Ti4SnSe10 (P-3m1)

The starting structure is that of HfTi4Se10 (P-3m1), with Hf replaced by Sn.

How was it computed?
VASP relaxed the cell in r2SCAN+D3(BJ), with PBE PAW potentials (Ti_sv, Se, Sn_d), a 500 eV cutoff, Gaussian smearing of 0.1 eV. That geometry also served for MGGAC (VASP). A copy was also relaxed with rev-vdW-DF2 (VASP).

Computing times, on virtual CPUs of a shared Intel Xeon server
Method | k-points | One run
r2SCAN+D3(BJ) (VASP) | 10×10×1 | not given
r2SCAN+D3(BJ) (GPAW) | 10×10×1 | 4.6 min on 8 CPUs
rev-vdW-DF2 (VASP) | 10×10×1 | not given
MGGAC (VASP) | 10×10×1 | not given
HSE06+D3(BJ) (VASP) | 10×10×1 | not given
One run is the wall time to compute the 15-atom cell from scratch, at fixed geometry with those k-points, plus any analysis of its bands, orbitals and charges, which differs between methods. HSE06+D3(BJ) (VASP) takes its exact exchange from every second k-point along each axis.

MGGAC is a meta-GGA whose exchange comes from a model hole and depends on the kinetic energy density alone. The density of states is a broadened average over interpolated bands, and can be 20% or more from the value at the Fermi level itself.

Where are the atoms?
The crystal is trigonal (P-3m1). Its primitive cell in extended XYZ format, in Å:
15
Lattice="3.6076 0 0 -1.8038 3.1243 0 0 0 30.3672" pbc="T T T"
Ti 0 0 8.961
Ti 0 0 2.989
Ti 0 0 27.378
Ti 0 0 21.406
Se 1.804 1.041 7.468
Se 1.804 1.041 1.496
Se 1.804 1.041 25.885
Se 1.804 1.041 19.911
Se 1.804 1.041 13.539
Se 0 2.083 4.482
Se 0 2.083 28.872
Se 0 2.083 22.9
Se 0 2.083 16.829
Se 0 2.083 10.456
Sn 0 0 15.184

What does the calculation predict?
Method | Band gap (eV) | Formation energy (eV/atom) | Volume per atom (Å³) | Density of states within 0.4 eV of E_F (states/eV per atom)
r2SCAN+D3(BJ) | 0.00 | −1.111 | 22.82 | 0.27
rev-vdW-DF2 | 0.00 | −0.963 | 22.49 | 0.38
MGGAC | 0.15 | n/a | n/a | n/a

It has no band gap in r2SCAN+D3(BJ), and the states at the Fermi level are mainly Ti d and Se p. The tight-binding model GFN1-xTB disagrees on the density of states within 0.4 eV of E_F, giving 1.59 states/eV per atom.